Relaxed structures: La2Y2O4TeSe

Biaxial strain was applied to La2Y2O4TeSe in the (001) plane. Positive strain is tensile. Indices refer to the conventional cell of the ordered crystal (Amm2). On the tetragonal axes of the simpler crystal in which Se and Te aren't told apart, (001) is of the type {001}. The atoms and the rest of the lattice relaxed, so that the only stress is the imposed one.

La2Y2O4TeSe (Amm2), -2% biaxial strain in the (001) plane, relaxed in r2SCAN:
{"group": "Amm2", "cell": {"a": 5.509, "b": 5.509, "c": 12.839}, "sites": [["La", "2a", 0, 0, 0.0049], ["La", "2b", 0.5, 0, 0.505], ["O", "8f", 0.2502, 0.2497, 0.4028], ["Se", "2b", 0.5, 0, 0.1607], ["Te", "2a", 0, 0, 0.6664], ["Y", "2a", 0, 0, 0.3184], ["Y", "2b", 0.5, 0, 0.8186]]}

La2Y2O4TeSe (Amm2), -2% biaxial strain in the (001) plane, relaxed in PBEsol:
{"group": "Amm2", "cell": {"a": 5.454, "b": 5.454, "c": 12.68}, "sites": [["La", "2a", 0, 0, 0.0057], ["La", "2b", 0.5, 0, 0.5057], ["O", "8f", 0.2502, 0.2498, 0.4029], ["Se", "2b", 0.5, 0, 0.1613], ["Te", "2a", 0, 0, 0.6663], ["Y", "2a", 0, 0, 0.3174], ["Y", "2b", 0.5, 0, 0.8175]]}

La2Y2O4TeSe (Amm2), -1% biaxial strain in the (001) plane, relaxed in r2SCAN:
{"group": "Amm2", "cell": {"a": 5.565, "b": 5.566, "c": 12.76}, "sites": [["La", "2a", 0, 0, 0.0045], ["La", "2b", 0.5, 0, 0.5046], ["O", "8f", 0.2502, 0.2496, 0.4029], ["Se", "2b", 0.5, 0, 0.1598], ["Te", "2a", 0, 0, 0.6659], ["Y", "2a", 0, 0, 0.3195], ["Y", "2b", 0.5, 0, 0.8197]]}

La2Y2O4TeSe (Amm2), -1% biaxial strain in the (001) plane, relaxed in PBEsol:
{"group": "Amm2", "cell": {"a": 5.509, "b": 5.51, "c": 12.596}, "sites": [["La", "2a", 0, 0, 0.0052], ["La", "2b", 0.5, 0, 0.5052], ["O", "8f", 0.2502, 0.2497, 0.4029], ["Se", "2b", 0.5, 0, 0.1605], ["Te", "2a", 0, 0, 0.6659], ["Y", "2a", 0, 0, 0.3184], ["Y", "2b", 0.5, 0, 0.8186]]}

La2Y2O4TeSe (Amm2), +1% biaxial strain in the (001) plane, relaxed in r2SCAN:
{"group": "Amm2", "cell": {"a": 5.678, "b": 5.678, "c": 12.601}, "sites": [["La", "2a", 0, 0, 0.0033], ["La", "2b", 0.5, 0, 0.5035], ["O", "8f", 0.2502, 0.2495, 0.4029], ["Se", "2b", 0.5, 0, 0.1579], ["Te", "2a", 0, 0, 0.6649], ["Y", "2a", 0, 0, 0.3218], ["Y", "2b", 0.5, 0, 0.8222]]}

La2Y2O4TeSe (Amm2), +1% biaxial strain in the (001) plane, relaxed in PBEsol:
{"group": "Amm2", "cell": {"a": 5.621, "b": 5.621, "c": 12.429}, "sites": [["La", "2a", 0, 0, 0.004], ["La", "2b", 0.5, 0, 0.5042], ["O", "8f", 0.2502, 0.2496, 0.403], ["Se", "2b", 0.5, 0, 0.1587], ["Te", "2a", 0, 0, 0.6649], ["Y", "2a", 0, 0, 0.3207], ["Y", "2b", 0.5, 0, 0.821]]}

La2Y2O4TeSe (Amm2), +2% biaxial strain in the (001) plane, relaxed in r2SCAN:
{"group": "Amm2", "cell": {"a": 5.734, "b": 5.734, "c": 12.522}, "sites": [["La", "2a", 0, 0, 0.0027], ["La", "2b", 0.5, 0, 0.503], ["O", "8f", 0.2502, 0.2494, 0.403], ["Se", "2b", 0.5, 0, 0.1567], ["Te", "2a", 0, 0, 0.6643], ["Y", "2a", 0, 0, 0.3231], ["Y", "2b", 0.5, 0, 0.8236]]}

La2Y2O4TeSe (Amm2), +2% biaxial strain in the (001) plane, relaxed in PBEsol:
{"group": "Amm2", "cell": {"a": 5.676, "b": 5.677, "c": 12.345}, "sites": [["La", "2a", 0, 0, 0.0034], ["La", "2b", 0.5, 0, 0.5036], ["O", "8f", 0.2502, 0.2496, 0.4031], ["Se", "2b", 0.5, 0, 0.1577], ["Te", "2a", 0, 0, 0.6643], ["Y", "2a", 0, 0, 0.322], ["Y", "2b", 0.5, 0, 0.8224]]}

La2Y2O4TeSe (Amm2), +2% biaxial strain in the (001) plane, other dimensions held, relaxed in r2SCAN:
{"group": "Amm2", "cell": {"a": 5.734, "b": 5.734, "c": 12.681}, "sites": [["La", "2a", 0, 0, 0.0023], ["La", "2b", 0.5, 0, 0.5026], ["O", "8f", 0.2502, 0.2494, 0.4031], ["Se", "2b", 0.5, 0, 0.1558], ["Te", "2a", 0, 0, 0.6645], ["Y", "2a", 0, 0, 0.3236], ["Y", "2b", 0.5, 0, 0.8242]]}

La2Y2O4TeSe (Amm2), +2% biaxial strain in the (001) plane, other dimensions held, relaxed in PBEsol:
{"group": "Amm2", "cell": {"a": 5.676, "b": 5.677, "c": 12.513}, "sites": [["La", "2a", 0, 0, 0.0029], ["La", "2b", 0.5, 0, 0.5031], ["O", "8f", 0.2502, 0.2495, 0.4031], ["Se", "2b", 0.5, 0, 0.1569], ["Te", "2a", 0, 0, 0.6645], ["Y", "2a", 0, 0, 0.3225], ["Y", "2b", 0.5, 0, 0.8229]]}
